Relaxed structures: SnGeSi

In SnGeSi, one Sn atom in 8 (next to 4 Si) was replaced by Ga, Sb or Bi. All runs used one cell of 24 atoms, in which the atoms and the lattice relaxed.

Ga substituting for Sn (next to 4 Si) in SnGeSi (P3m1), 1 in 8, relaxed in r2SCAN (VASP):
{"group": "P3m1", "cell": {"a": 8.246, "c": 10.245}, "sites": [["Ga", "1a", 0, 0, 0.8305], ["Ge", "1b", "1/3", "2/3", 0.1544], ["Ge", "1c", "2/3", "1/3", 0.508], ["Ge", "3d", 0.1649, 0.3299, 0.5121], ["Ge", "3d", 0.3317, 0.1658, 0.149], ["Si", "1a", 0, 0, 0.5932], ["Si", "1b", "1/3", "2/3", 0.9225], ["Si", "3d", 0.0006, 0.5003, 0.5807], ["Si", "3d", 0.3148, 0.1574, 0.9175], ["Sn", "1c", "2/3", "1/3", 0.2481], ["Sn", "3d", 0.1657, 0.3315, 0.2534], ["Sn", "3d", 0.5022, 0.0044, 0.835]]}

Ga substituting for Sn (next to 4 Si) in SnGeSi (P3m1), 1 in 8, relaxed in PBEsol (VASP):
{"group": "P3m1", "cell": {"a": 8.226, "c": 10.225}, "sites": [["Ga", "1a", 0, 0, 0.83], ["Ge", "1b", "1/3", "2/3", 0.1542], ["Ge", "1c", "2/3", "1/3", 0.5086], ["Ge", "3d", 0.1649, 0.3297, 0.5126], ["Ge", "3d", 0.3319, 0.1659, 0.1487], ["Si", "1a", 0, 0, 0.5932], ["Si", "1b", "1/3", "2/3", 0.9218], ["Si", "3d", 0.0007, 0.5003, 0.5806], ["Si", "3d", 0.314, 0.157, 0.917], ["Sn", "1c", "2/3", "1/3", 0.2489], ["Sn", "3d", 0.1657, 0.3313, 0.254], ["Sn", "3d", 0.5024, 0.0048, 0.8349]]}

Sb substituting for Sn (next to 4 Si) in SnGeSi (P3m1), 1 in 8, relaxed in r2SCAN (VASP):
{"group": "P3m1", "cell": {"a": 8.36, "c": 10.238}, "sites": [["Ge", "1b", "1/3", "2/3", 0.1581], ["Ge", "1c", "2/3", "1/3", 0.5084], ["Ge", "3d", 0.1674, 0.3348, 0.5115], ["Ge", "3d", 0.3315, 0.1658, 0.1567], ["Sb", "1a", 0, 0, 0.8336], ["Si", "1a", 0, 0, 0.5752], ["Si", "1b", "1/3", "2/3", 0.9243], ["Si", "3d", 0.3393, 0.1697, 0.9234], ["Si", "3d", 0.5005, 0.0009, 0.577], ["Sn", "1c", "2/3", "1/3", 0.2476], ["Sn", "3d", 0.0033, 0.5017, 0.8307], ["Sn", "3d", 0.1666, 0.3332, 0.2516]]}

Sb substituting for Sn (next to 4 Si) in SnGeSi (P3m1), 1 in 8, relaxed in PBEsol (VASP):
{"group": "P3m1", "cell": {"a": 8.337, "c": 10.213}, "sites": [["Ge", "1b", "1/3", "2/3", 0.1586], ["Ge", "1c", "2/3", "1/3", 0.5081], ["Ge", "3d", 0.1674, 0.3348, 0.5121], ["Ge", "3d", 0.3311, 0.1656, 0.1568], ["Sb", "1a", 0, 0, 0.8333], ["Si", "1a", 0, 0, 0.5748], ["Si", "1b", "1/3", "2/3", 0.9245], ["Si", "3d", 0.3396, 0.1698, 0.9231], ["Si", "3d", 0.5006, 0.0012, 0.5765], ["Sn", "1c", "2/3", "1/3", 0.2473], ["Sn", "3d", 0.0036, 0.5018, 0.8302], ["Sn", "3d", 0.1666, 0.3332, 0.2524]]}

Bi substituting for Sn (next to 4 Si) in SnGeSi (P3m1), 1 in 8, relaxed in r2SCAN (VASP):
{"group": "P3m1", "cell": {"a": 8.379, "c": 10.291}, "sites": [["Bi", "1a", 0, 0, 0.8328], ["Ge", "1b", "1/3", "2/3", 0.1558], ["Ge", "1c", "2/3", "1/3", 0.5105], ["Ge", "3d", 0.1679, 0.3357, 0.5088], ["Ge", "3d", 0.3337, 0.1669, 0.1582], ["Si", "1a", 0, 0, 0.5669], ["Si", "1b", "1/3", "2/3", 0.9234], ["Si", "3d", 0.3466, 0.1733, 0.9264], ["Si", "3d", 0.5003, 0.0006, 0.578], ["Sn", "1c", "2/3", "1/3", 0.2517], ["Sn", "3d", 0.0029, 0.5014, 0.8315], ["Sn", "3d", 0.1671, 0.3342, 0.2499]]}

Bi substituting for Sn (next to 4 Si) in SnGeSi (P3m1), 1 in 8, relaxed in PBEsol (VASP):
{"group": "P3m1", "cell": {"a": 8.357, "c": 10.262}, "sites": [["Bi", "1a", 0, 0, 0.8327], ["Ge", "1b", "1/3", "2/3", 0.1562], ["Ge", "1c", "2/3", "1/3", 0.5106], ["Ge", "3d", 0.1679, 0.3357, 0.5095], ["Ge", "3d", 0.3334, 0.1667, 0.1584], ["Si", "1a", 0, 0, 0.5671], ["Si", "1b", "1/3", "2/3", 0.9234], ["Si", "3d", 0.3468, 0.1734, 0.9261], ["Si", "3d", 0.5004, 0.0008, 0.5774], ["Sn", "1c", "2/3", "1/3", 0.2517], ["Sn", "3d", 0.0032, 0.5016, 0.8307], ["Sn", "3d", 0.1671, 0.3341, 0.2506]]}
